Relaxed structures: SnC

The crystal structure of SnC was changed from P3m1 to zinc blende or P63mc. The composition was held, and the atoms and the lattice relaxed within each structure's symmetry.

SnC (P3m1), relaxed in PBEsol (VASP):
{"group": "P3m1", "cell": {"a": 3.557, "c": 14.537}, "sites": [["C", "1a", 0, 0, 0.0498], ["C", "1a", 0, 0, 0.4501], ["C", "1b", "1/3", "2/3", 0.65], ["C", "1c", "2/3", "1/3", 0.2499], ["C", "1c", "2/3", "1/3", 0.85], ["Sn", "1a", 0, 0, 0.2], ["Sn", "1a", 0, 0, 0.6001], ["Sn", "1b", "1/3", "2/3", 0.8001], ["Sn", "1c", "2/3", "1/3", 0.4001], ["Sn", "1c", "2/3", "1/3", 0]]}

SnC (P3m1), relaxed in WC (GPAW):
{"group": "P3m1", "cell": {"a": 3.553, "c": 14.523}, "sites": [["C", "1a", 0, 0, 0.0497], ["C", "1a", 0, 0, 0.4502], ["C", "1b", "1/3", "2/3", 0.65], ["C", "1c", "2/3", "1/3", 0.2499], ["C", "1c", "2/3", "1/3", 0.85], ["Sn", "1a", 0, 0, 0.1999], ["Sn", "1a", 0, 0, 0.6001], ["Sn", "1b", "1/3", "2/3", 0.8001], ["Sn", "1c", "2/3", "1/3", 0.4001], ["Sn", "1c", "2/3", "1/3", 0]]}

SnC (F-43m), relaxed in WC (GPAW):
{"group": "F-43m", "cell": {"a": 5.029}, "sites": [["C", "4a", 0, 0, 0], ["Sn", "4c", 0.25, 0.25, 0.25]]}

SnC (P63mc), relaxed in PBEsol (VASP):
{"group": "P6_3mc", "cell": {"a": 3.556, "c": 11.629}, "sites": [["C", "2a", 0, 0, 0.0004], ["C", "2b", "1/3", "2/3", 0.25], ["Sn", "2a", 0, 0, 0.1878], ["Sn", "2b", "1/3", "2/3", 0.4378]]}

SnC (P63mc), relaxed in WC (GPAW):
{"group": "P6_3mc", "cell": {"a": 3.553, "c": 11.618}, "sites": [["C", "2a", 0, 0, 0.0004], ["C", "2b", "1/3", "2/3", 0.25], ["Sn", "2a", 0, 0, 0.1878], ["Sn", "2b", "1/3", "2/3", 0.4378]]}
